Relaxed structures: ZnS

In ZnS, a fraction x of the Zn atoms was replaced by Mg. Every composition used one cell of 16 atoms with 8 of these sites, and the atoms and the lattice relaxed.

MgZnS2 (Pmc21), relaxed in PBE (VASP):
{"group": "Pmc2_1", "cell": {"a": 3.94, "b": 6.843, "c": 6.416}, "sites": [["Mg", "2b", 0.5, 0.1707, 0.0007], ["S", "2a", 0, 0.3424, 0.1322], ["S", "2b", 0.5, 0.173, 0.6161], ["Zn", "2a", 0, 0.336, 0.5009]]}

Mg7ZnS8 (P3m1), relaxed in PBE (VASP):
{"group": "P3m1", "cell": {"a": 8.048, "c": 6.47}, "sites": [["Mg", "1c", "2/3", "1/3", 0.0028], ["Mg", "3d", 0.1652, 0.3304, 0.0028], ["Mg", "3d", 0.5001, 0.0002, 0.5022], ["S", "1a", 0, 0, 0.1344], ["S", "1c", "2/3", "1/3", 0.6224], ["S", "3d", 0.0009, 0.5005, 0.1212], ["S", "3d", 0.1623, 0.3247, 0.6203], ["Zn", "1a", 0, 0, 0.5012]]}
